Relaxed structures: NbC

Films of NbC with (10-10) faces were cut to different thicknesses. Each has the bulk's composition, and bare surfaces. The in-plane lattice was held at the bulk's, and all atoms relaxed.

The (10-10) surface of NbC (P63/mmc), 5.4 Å film, relaxed in PBE:
8
Lattice="3.1181 0 0 0 5.3463 0 0 0 17.5008" pbc="T T F"
Nb 0 1.337 6.826
C 1.559 2.698 7.344
C 1.559 5.322 7.344
Nb 0 4.01 8.164
Nb 1.559 1.337 9.337
C 0 0.025 10.156
C 0 2.649 10.156
Nb 1.559 4.01 10.675

The (10-10) surface of NbC (P63/mmc), 10.8 Å film, relaxed in PBE:
16
Lattice="3.1181 0 0 0 5.3463 0 0 0 22.9019" pbc="T T F"
Nb 0 1.337 6.771
C 1.559 2.704 7.344
C 1.559 5.316 7.344
Nb 0 4.01 8.213
Nb 1.559 1.337 9.234
C 0 0.001 10.104
C 0 2.672 10.104
Nb 1.559 4.01 10.955
Nb 0 1.337 11.947
C 1.559 2.674 12.798
C 1.559 5.346 12.798
Nb 0 4.01 13.668
Nb 1.559 1.337 14.689
C 0 0.03 15.558
C 0 2.643 15.558
Nb 1.559 4.01 16.13

The (10-10) surface of NbC (P63/mmc), 16.2 Å film, relaxed in PBE:
24
Lattice="3.1181 0 0 0 5.3463 0 0 0 28.3029" pbc="T T F"
Nb 0 1.337 6.768
C 1.559 2.704 7.344
C 1.559 5.316 7.344
Nb 0 4.01 8.217
Nb 1.559 1.337 9.231
C 0 2.677 10.101
C 0 5.343 10.101
Nb 1.559 4.01 10.976
Nb 0 1.337 11.923
C 1.559 2.681 12.797
C 1.559 5.338 12.797
Nb 0 4.01 13.708
Nb 1.559 1.337 14.595
C 0 0.008 15.506
C 0 2.665 15.506
Nb 1.559 4.01 16.379
Nb 0 1.337 17.327
C 1.559 0.004 18.202
C 1.559 2.67 18.202
Nb 0 4.01 19.072
Nb 1.559 1.337 20.086
C 0 0.031 20.959
C 0 2.643 20.959
Nb 1.559 4.01 21.535

The (10-10) surface of NbC (P63/mmc), 21.6 Å film, relaxed in PBE:
32
Lattice="3.1181 0 0 0 5.3463 0 0 0 33.7039" pbc="T T F"
Nb 0 1.337 6.767
C 1.559 2.703 7.344
C 1.559 5.316 7.344
Nb 0 4.01 8.215
Nb 1.559 1.337 9.23
C 0 2.679 10.1
C 0 5.341 10.1
Nb 1.559 4.01 10.979
Nb 0 1.337 11.918
C 1.559 2.678 12.798
C 1.559 5.341 12.798
Nb 0 4.01 13.704
Nb 1.559 1.337 14.596
C 0 0.001 15.501
C 0 2.672 15.501
Nb 1.559 4.01 16.403
Nb 0 1.337 17.301
C 1.559 2.675 18.203
C 1.559 5.345 18.203
Nb 0 4.01 19.108
Nb 1.559 1.337 20
C 0 0.005 20.906
C 0 2.668 20.906
Nb 1.559 4.01 21.786
Nb 0 1.337 22.725
C 1.559 0.005 23.604
C 1.559 2.668 23.604
Nb 0 4.01 24.474
Nb 1.559 1.337 25.489
C 0 0.03 26.36
C 0 2.643 26.36
Nb 1.559 4.01 26.937
